Relaxed structures: Nb2TiSiC4

A uniaxial stress strained Nb2TiSiC4 along [11-20]. Positive strain is tensile. Indices refer to the conventional cell of the ordered crystal (P3m1). The atoms and the rest of the lattice relaxed, so that the only stress is the imposed one.

Nb2TiSiC4 (P3m1), relaxed in MS1 (VASP):
{"group": "P3m1", "cell": {"a": 3.332, "c": 10.776}, "sites": [["C", "1a", 0, 0, 0.7658], ["C", "1b", "1/3", "2/3", 0.5023], ["C", "1b", "1/3", "2/3", 0.986], ["C", "1c", "2/3", "1/3", 0.2412], ["Nb", "1b", "1/3", "2/3", 0.6954], ["Nb", "1c", "2/3", "1/3", 0.4336], ["Si", "1a", 0, 0, 0.9417], ["Ti", "1b", "1/3", "2/3", 0.1861]]}

Nb2TiSiC4 (P3m1), +0.8% uniaxial strain along [11-20], relaxed in r2SCAN (our DFT code):
{"group": "Cm", "cell": {"a": 5.771, "b": 3.361, "c": 10.685, "beta": 90.11}, "sites": [["C", "2a", 0.1676, 0.5, 0.7599], ["C", "2a", 0.333, 0, 0.0144], ["C", "2a", 0.333, 0, 0.4986], ["C", "2a", 0.4988, 0.5, 0.235], ["Nb", "2a", 0.1678, 0.5, 0.5657], ["Nb", "2a", 0.3336, 0, 0.303], ["Si", "2a", 0.4996, 0.5, 0.0581], ["Ti", "2a", 0.3332, 0, 0.8132]]}

Nb2TiSiC4 (P3m1), +0.8% uniaxial strain along [11-20], relaxed in PBEsol (our DFT code):
{"group": "Cm", "cell": {"a": 5.779, "b": 3.362, "c": 10.456, "beta": 90.08}, "sites": [["C", "2a", 0.1675, 0.5, 0.7615], ["C", "2a", 0.3329, 0, 0.5001], ["C", "2a", 0.3333, 0, 0.0169], ["C", "2a", 0.4989, 0.5, 0.237], ["Nb", "2a", 0.1676, 0.5, 0.5649], ["Nb", "2a", 0.3335, 0, 0.3007], ["Si", "2a", 0.4997, 0.5, 0.056], ["Ti", "2a", 0.3333, 0, 0.8108]]}

Nb2TiSiC4 (P3m1), +0.8% uniaxial strain along [11-20], relaxed in r2SCAN+SOC (our DFT code):
{"group": "Cm", "cell": {"a": 5.775, "b": 3.363, "c": 10.672, "beta": 90.1}, "sites": [["C", "2a", 0.1676, 0.5, 0.76], ["C", "2a", 0.333, 0, 0.4989], ["C", "2a", 0.3331, 0, 0.0144], ["C", "2a", 0.4988, 0.5, 0.2352], ["Nb", "2a", 0.1677, 0.5, 0.5655], ["Nb", "2a", 0.3335, 0, 0.303], ["Si", "2a", 0.4997, 0.5, 0.0581], ["Ti", "2a", 0.3332, 0, 0.8129]]}

Nb2TiSiC4 (P3m1), +0.8% uniaxial strain along [11-20], relaxed in MS1 (VASP):
{"group": "Cm", "cell": {"a": 5.764, "b": 3.358, "c": 10.73, "beta": 90.14}, "sites": [["C", "2a", 0.1669, 0.5, 0.7591], ["C", "2a", 0.3329, 0, 0.4983], ["C", "2a", 0.3332, 0, 0.0142], ["C", "2a", 0.4993, 0.5, 0.2347], ["Nb", "2a", 0.1678, 0.5, 0.5659], ["Nb", "2a", 0.3342, 0, 0.3042], ["Si", "2a", 0.4999, 0.5, 0.0582], ["Ti", "2a", 0.3324, 0, 0.8133]]}

Nb2TiSiC4 (P3m1), +0.8% uniaxial strain along [11-20], relaxed in HSE06 (our DFT code):
{"group": "Cm", "cell": {"a": 5.774, "b": 3.361, "c": 10.536, "beta": 90.11}, "sites": [["C", "2a", 0.1673, 0.5, 0.7606], ["C", "2a", 0.333, 0, 0.5013], ["C", "2a", 0.3331, 0, 0.0139], ["C", "2a", 0.4991, 0.5, 0.2366], ["Nb", "2a", 0.1677, 0.5, 0.5635], ["Nb", "2a", 0.3338, 0, 0.3033], ["Si", "2a", 0.4996, 0.5, 0.0578], ["Ti", "2a", 0.333, 0, 0.811]]}

Nb2TiSiC4 (P3m1), +1.6% uniaxial strain along [11-20], relaxed in r2SCAN (our DFT code):
{"group": "Cm", "cell": {"a": 5.768, "b": 3.388, "c": 10.622, "beta": 90.18}, "sites": [["C", "2a", 0.1686, 0.5, 0.7602], ["C", "2a", 0.3324, 0, 0.4996], ["C", "2a", 0.3329, 0, 0.0149], ["C", "2a", 0.4976, 0.5, 0.2358], ["Nb", "2a", 0.1688, 0.5, 0.5649], ["Nb", "2a", 0.3337, 0, 0.3025], ["Si", "2a", 0.4994, 0.5, 0.0581], ["Ti", "2a", 0.3332, 0, 0.8121]]}

Nb2TiSiC4 (P3m1), +1.6% uniaxial strain along [11-20], relaxed in PBEsol (our DFT code):
{"group": "Cm", "cell": {"a": 5.794, "b": 3.389, "c": 10.339, "beta": 90.09}, "sites": [["C", "2a", 0.1686, 0.5, 0.7619], ["C", "2a", 0.3324, 0, 0.5018], ["C", "2a", 0.3334, 0, 0.0181], ["C", "2a", 0.4978, 0.5, 0.2384], ["Nb", "2a", 0.1683, 0.5, 0.5634], ["Nb", "2a", 0.3333, 0, 0.2995], ["Si", "2a", 0.4995, 0.5, 0.0558], ["Ti", "2a", 0.3335, 0, 0.809]]}

Nb2TiSiC4 (P3m1), +1.6% uniaxial strain along [11-20], relaxed in r2SCAN+SOC (our DFT code):
{"group": "Cm", "cell": {"a": 5.771, "b": 3.39, "c": 10.61, "beta": 90.17}, "sites": [["C", "2a", 0.1686, 0.5, 0.7602], ["C", "2a", 0.3324, 0, 0.4999], ["C", "2a", 0.333, 0, 0.0149], ["C", "2a", 0.4976, 0.5, 0.2359], ["Nb", "2a", 0.1688, 0.5, 0.5647], ["Nb", "2a", 0.3337, 0, 0.3025], ["Si", "2a", 0.4994, 0.5, 0.0581], ["Ti", "2a", 0.3332, 0, 0.8119]]}

Nb2TiSiC4 (P3m1), +1.6% uniaxial strain along [11-20], relaxed in MS1 (VASP):
{"group": "Cm", "cell": {"a": 5.758, "b": 3.385, "c": 10.674, "beta": 90.23}, "sites": [["C", "2a", 0.1672, 0.5, 0.7593], ["C", "2a", 0.3326, 0, 0.4992], ["C", "2a", 0.3331, 0, 0.0145], ["C", "2a", 0.4986, 0.5, 0.2355], ["Nb", "2a", 0.169, 0.5, 0.5653], ["Nb", "2a", 0.3351, 0, 0.3039], ["Si", "2a", 0.4997, 0.5, 0.0582], ["Ti", "2a", 0.3315, 0, 0.8122]]}

Nb2TiSiC4 (P3m1), +1.6% uniaxial strain along [11-20], relaxed in HSE06 (our DFT code):
{"group": "Cm", "cell": {"a": 5.781, "b": 3.388, "c": 10.446, "beta": 90.15}, "sites": [["C", "2a", 0.1681, 0.5, 0.7609], ["C", "2a", 0.333, 0, 0.0145], ["C", "2a", 0.3331, 0, 0.5028], ["C", "2a", 0.4979, 0.5, 0.2376], ["Nb", "2a", 0.1686, 0.5, 0.5625], ["Nb", "2a", 0.3335, 0, 0.3026], ["Si", "2a", 0.4994, 0.5, 0.0577], ["Ti", "2a", 0.3331, 0, 0.8095]]}

Nb2TiSiC4 (P3m1), +2.4% uniaxial strain along [11-20], relaxed in r2SCAN (our DFT code):
{"group": "Cm", "cell": {"a": 5.767, "b": 3.415, "c": 10.548, "beta": 90.21}, "sites": [["C", "2a", 0.1697, 0.5, 0.7604], ["C", "2a", 0.3318, 0, 0.5009], ["C", "2a", 0.3328, 0, 0.0154], ["C", "2a", 0.4963, 0.5, 0.2367], ["Nb", "2a", 0.1701, 0.5, 0.5638], ["Nb", "2a", 0.3337, 0, 0.3019], ["Si", "2a", 0.4991, 0.5, 0.0581], ["Ti", "2a", 0.3332, 0, 0.8109]]}

Nb2TiSiC4 (P3m1), +2.4% uniaxial strain along [11-20], relaxed in r2SCAN+SOC (our DFT code):
{"group": "Cm", "cell": {"a": 5.77, "b": 3.417, "c": 10.536, "beta": 90.21}, "sites": [["C", "2a", 0.1697, 0.5, 0.7604], ["C", "2a", 0.3319, 0, 0.5012], ["C", "2a", 0.3329, 0, 0.0154], ["C", "2a", 0.4962, 0.5, 0.2368], ["Nb", "2a", 0.1701, 0.5, 0.5636], ["Nb", "2a", 0.3336, 0, 0.3018], ["Si", "2a", 0.4992, 0.5, 0.0581], ["Ti", "2a", 0.3332, 0, 0.8106]]}

Nb2TiSiC4 (P3m1), +2.4% uniaxial strain along [11-20], relaxed in MS1 (VASP):
{"group": "Cm", "cell": {"a": 5.764, "b": 3.412, "c": 10.586, "beta": 90.27}, "sites": [["C", "2a", 0.1693, 0.5, 0.7596], ["C", "2a", 0.3317, 0, 0.501], ["C", "2a", 0.3329, 0, 0.0148], ["C", "2a", 0.4966, 0.5, 0.2366], ["Nb", "2a", 0.1699, 0.5, 0.5642], ["Nb", "2a", 0.3341, 0, 0.3034], ["Si", "2a", 0.4993, 0.5, 0.0581], ["Ti", "2a", 0.3328, 0, 0.8103]]}

Nb2TiSiC4 (P3m1), +2.4% uniaxial strain along [11-20], other dimensions held, relaxed in r2SCAN (our DFT code):
{"group": "Cm", "cell": {"a": 5.776, "b": 3.415, "c": 10.741, "beta": 90.0}, "sites": [["C", "2a", 0.1694, 0.5, 0.2409], ["C", "2a", 0.3327, 0, 0.5006], ["C", "2a", 0.3328, 0, 0.9859], ["C", "2a", 0.4966, 0.5, 0.764], ["Nb", "2a", 0.1697, 0.5, 0.435], ["Nb", "2a", 0.3332, 0, 0.6966], ["Si", "2a", 0.4992, 0.5, 0.941], ["Ti", "2a", 0.3332, 0, 0.1879]]}

Nb2TiSiC4 (P3m1), +2.4% uniaxial strain along [11-20], other dimensions held, relaxed in PBEsol (our DFT code):
{"group": "Cm", "cell": {"a": 5.777, "b": 3.415, "c": 10.536, "beta": 90.0}, "sites": [["C", "2a", 0.1696, 0.5, 0.2397], ["C", "2a", 0.3325, 0, 0.4993], ["C", "2a", 0.3334, 0, 0.9837], ["C", "2a", 0.4962, 0.5, 0.7621], ["Nb", "2a", 0.1697, 0.5, 0.4357], ["Nb", "2a", 0.3329, 0, 0.6984], ["Si", "2a", 0.4992, 0.5, 0.9428], ["Ti", "2a", 0.3332, 0, 0.1903]]}

Nb2TiSiC4 (P3m1), +2.4% uniaxial strain along [11-20], other dimensions held, relaxed in r2SCAN+SOC (our DFT code):
{"group": "Cm", "cell": {"a": 5.779, "b": 3.417, "c": 10.729, "beta": 90.0}, "sites": [["C", "2a", 0.1693, 0.5, 0.2409], ["C", "2a", 0.3327, 0, 0.5003], ["C", "2a", 0.3329, 0, 0.9859], ["C", "2a", 0.4966, 0.5, 0.7639], ["Nb", "2a", 0.1696, 0.5, 0.4353], ["Nb", "2a", 0.3331, 0, 0.6966], ["Si", "2a", 0.4993, 0.5, 0.941], ["Ti", "2a", 0.3331, 0, 0.1881]]}

Nb2TiSiC4 (P3m1), +2.4% uniaxial strain along [11-20], other dimensions held, relaxed in MS1 (VASP):
{"group": "Cm", "cell": {"a": 5.771, "b": 3.412, "c": 10.778, "beta": 90.0}, "sites": [["C", "2a", 0.1681, 0.5, 0.2417], ["C", "2a", 0.333, 0, 0.5009], ["C", "2a", 0.3331, 0, 0.9861], ["C", "2a", 0.4976, 0.5, 0.7643], ["Nb", "2a", 0.1697, 0.5, 0.4348], ["Nb", "2a", 0.3342, 0, 0.6954], ["Si", "2a", 0.4996, 0.5, 0.941], ["Ti", "2a", 0.3315, 0, 0.188]]}

Nb2TiSiC4 (P3m1), +2.4% uniaxial strain along [11-20], other dimensions held, relaxed in HSE06 (our DFT code):
{"group": "Cm", "cell": {"a": 5.775, "b": 3.414, "c": 10.603, "beta": 90.0}, "sites": [["C", "2a", 0.1691, 0.5, 0.2403], ["C", "2a", 0.3327, 0, 0.498], ["C", "2a", 0.3333, 0, 0.9867], ["C", "2a", 0.4968, 0.5, 0.7626], ["Nb", "2a", 0.1693, 0.5, 0.437], ["Nb", "2a", 0.3331, 0, 0.6961], ["Si", "2a", 0.4995, 0.5, 0.9413], ["Ti", "2a", 0.333, 0, 0.19]]}
